Orthorhombic ZrNbSi4 from first principles

This crystal was derived from ZrTiSi4 (Amm2; itself made from TiSi2 by substitution) by replacing Ti by Nb.

How was it computed?
We optimised the atoms and lattice with plane-wave PBEsol in GPAW, keeping the symmetry. For comparison we relaxed it with the machine-learned potential SevenNet-0.

Computing times, on virtual CPUs of a shared server
Method | k-points | One run
PBEsol (GPAW) | 11×11×11 | 3.1 min on 8 CPUs
SCAN (VASP) | 11×11×11 | not given
SevenNet-0 | n/a | under 1 s on 1 CPU
One run is the wall time to compute the 6-atom cell from scratch, at fixed geometry with those k-points, plus any analysis of its bands, orbitals and charges, which differs between methods.

The density of states is a broadened average over interpolated bands, and can be 20% or more from the value at the Fermi level itself.

Where are the atoms?
The crystal is orthorhombic (Amm2). Its primitive cell in extended XYZ format, in Å:
6
Lattice="0 -3.6053 0 -3.6248 0 0 0 1.8027 -7.1095" pbc="T T T"
Si -1.812 -1.803 -0.855
Si 0 0 -6.37
Si -1.812 0 -3.499
Si 0 -1.803 -3.506
Nb 0 0 -1.495
Zr -1.812 -1.803 -5.603

What does the calculation predict?
Formation energy (eV/atom): PBEsol gives −0.617, SevenNet-0 gives −0.582
Volume per atom (Å³): PBEsol gives 15.49, SevenNet-0 gives 16.08
Bulk modulus (GPa): SevenNet-0 gives 147
Density of states at E_F (states/eV per atom): PBEsol gives 0.45

It has no band gap in PBEsol, and the states at the Fermi level are mainly Nb d, Zr d and Si p.

What is known of its stability?
At 0 K, SevenNet-0 finds no imaginary vibration in a supercell of 24 atoms.